Cu10AlSn (P-62m)

Cu10AlSn was built from Cu5Al (P-62m) by making a 1 + 1 superlattice of Al and In (0001) planes, then replacing In by Sn.

How was it computed?
The geometry is from r2SCAN (VASP, 500 eV cutoff) under symmetry constraints. Values from PBEsol (VASP) and the machine-learned potential MACE-MPA-0 follow a separate relaxation.

Computing times, on virtual CPUs of a shared Intel Xeon server
Method | k-points | One run
r2SCAN (VASP) | 8×8×4 | 2.8 min on 8 CPUs
PBEsol (VASP) | 8×8×4 | 3.7 min on 1 CPU
MACE-MPA-0 | n/a | under 1 s on 1 CPU
One run is the wall time to compute the 12-atom cell from scratch, at fixed geometry with those k-points, plus any analysis of its bands, orbitals and charges, which differs between methods.

In a related crystal, the refractive index at 589 nm still moved on a denser k-mesh. Optical values are for the mean permittivity over polarisations, from direct transitions, broadened by 0.1 eV or more, and lack excitons, local fields and phonons. They have a k-mesh of their own (12×12×6), which can leave them a few per cent off. Free electrons have Gaussian fillings of 0.2 eV here, and an assumed damping of 0.1 eV. In tests on known metals, the reflectance of orange or red light was typically 5 points off, but up to 30 in coloured ones such as copper and gold. In tests on known crystals, the index and extinction at 193 nm were typically 0.1 off, and at times 0.6. The density of states is a broadened average over interpolated bands, and can be 20% or more from the value at the Fermi level itself.

Where are the atoms?
The crystal is hexagonal (P-62m). Its primitive cell in extended XYZ format, in Å:
12
Lattice="2.2596 -3.9137 0 2.2596 3.9137 0 0 0 8.4931" pbc="T T T"
Sn 0 0 0
Al 0 0 4.247
Cu 2.26 -1.305 0
Cu 2.26 -1.305 4.247
Cu 2.26 1.305 0
Cu 2.26 1.305 4.247
Cu 1.546 0 2.195
Cu 1.546 0 6.298
Cu 1.486 2.575 2.195
Cu 1.486 2.575 6.298
Cu 1.486 -2.575 2.195
Cu 1.486 -2.575 6.298

What does the calculation predict?
Property | r2SCAN | PBEsol | MACE-MPA-0
Formation energy (eV/atom) | −0.042 | −0.062 | −0.051
Volume per atom (Å³) | 12.52 | 12.38 | 12.94
Reflectance at 589 nm (%) | 76.2 | 72.4 | n/a
Refractive index at 589 nm | 1.12 | 1.23 | n/a
Extinction coefficient at 193 nm | 1.85 | 1.87 | n/a
Bulk modulus (GPa) | n/a | n/a | 125
Density of states within 0.4 eV of E_F (states/eV per atom) | 0.29 | 0.30 | n/a

It has no band gap in r2SCAN, and the states at the Fermi level are mainly Cu d and Cu p.

What is known of its stability?
At 0 K, MACE-MPA-0 finds no imaginary vibration in a supercell of 48 atoms.